HfW3O8 (Immm)

This crystal was derived from TiO2 (P42/mnm) by replacing 25% of the Ti by Hf in an ordered pattern, then replacing Ti by W.

We optimised the atoms and lattice with plane-wave PBE in VASP, keeping the symmetry.

Computing times, on virtual CPUs of a shared server
Method | k-points | One run
PBE (VASP) | 7×7×7 | not given
r2SCAN (Quantum ESPRESSO) | 7×7×7 | 41 min on 16 CPUs
One run is the wall time to compute the 12-atom cell from scratch, at fixed geometry with those k-points, plus any analysis of its bands, orbitals and charges, which differs between methods.

The density of states is a broadened average over interpolated bands, and can be 20% or more from the value at the Fermi level itself.

The crystal is orthorhombic (Immm). Its primitive cell in POSCAR format:
HfW3O8
1.0
4.9302 -0.0477 2.8979
-0.0477 4.9302 2.8979
0.0477 -4.9302 2.8979
O Hf W
8 1 3
Direct
0.7137 0.26 0.5463
0.7137 0.74 0.0263
0.8049 0.6951 0.5
0.7793 0.2207 0
0.1951 0.3049 0.5
0.2207 0.7793 0
0.2863 0.26 0.9737
0.2863 0.74 0.4537
0.5 0 0.5
0.5 0.5 0
0 0.226 0.226
0 0.774 0.774

Formation energy (eV/atom): PBE gives −2.211
Volume per atom (Å³): PBE gives 11.74
Density of states within 0.4 eV of E_F (states/eV per atom): PBE gives 0.38

It has no band gap in PBE, and the states at the Fermi level are mainly W d. The machine-learned potential MACE-MPA-0 has no result, as it relaxes the crystal to another structure.